Computed properties of YSc2N3 (P-3m1)

The starting structure is that of ScN (Fm-3m), with 1/3 of the Sc replaced by Y in one ordered arrangement.

Structure relaxed by PBEsol in the program VASP. Also run on that structure: r2SCAN (VASP). Relaxed separately: the machine-learned potential MACE-MPA-0.

Computing times, on virtual CPUs of a shared server
Method | k-points | One run
PBEsol (VASP) | 14×14×5 | 2.8 min on 1 CPU
r2SCAN (VASP) | 14×14×5 | 6.1 min on 2 CPUs
MACE-MPA-0 | n/a | under 1 s on 1 CPU
One run is the wall time to compute the 6-atom cell from scratch, at fixed geometry with those k-points, plus any analysis of its bands, orbitals and charges, which differs between methods.

The density of states is a broadened average over interpolated bands, and can be 20% or more from the value at the Fermi level itself.

The crystal is trigonal (P-3m1). Its primitive cell in JSON:
{"lattice_angstrom": [[3.2562, 0.0, 0.0], [-1.6281, 2.8199, 0.0], [0.0, 0.0, 7.9744]], "species": ["N", "N", "N", "Sc", "Sc", "Y"], "fractional": [[0.0, 0.0, 0.0], [0.6667, 0.3333, 0.3199], [0.3333, 0.6667, 0.6801], [0.6667, 0.3333, 0.8404], [0.3333, 0.6667, 0.1596], [0.0, 0.0, 0.5]]}

At 0 K, MACE-MPA-0 finds no imaginary vibration in a supercell of 24 atoms.

Property | Method and value
Band gap (eV) | PBEsol gives 0.00, r2SCAN gives 0.32
Formation energy (eV/atom) | PBEsol gives −1.977, MACE-MPA-0 gives −1.842
Volume per atom (Å³) | PBEsol gives 12.20, MACE-MPA-0 gives 12.63
Bulk modulus (GPa) | MACE-MPA-0 gives 187
Density of states at E_F (states/eV per atom) | PBEsol gives 0.02

It has no band gap in PBEsol, and the states at the Fermi level are mainly N p and Sc d.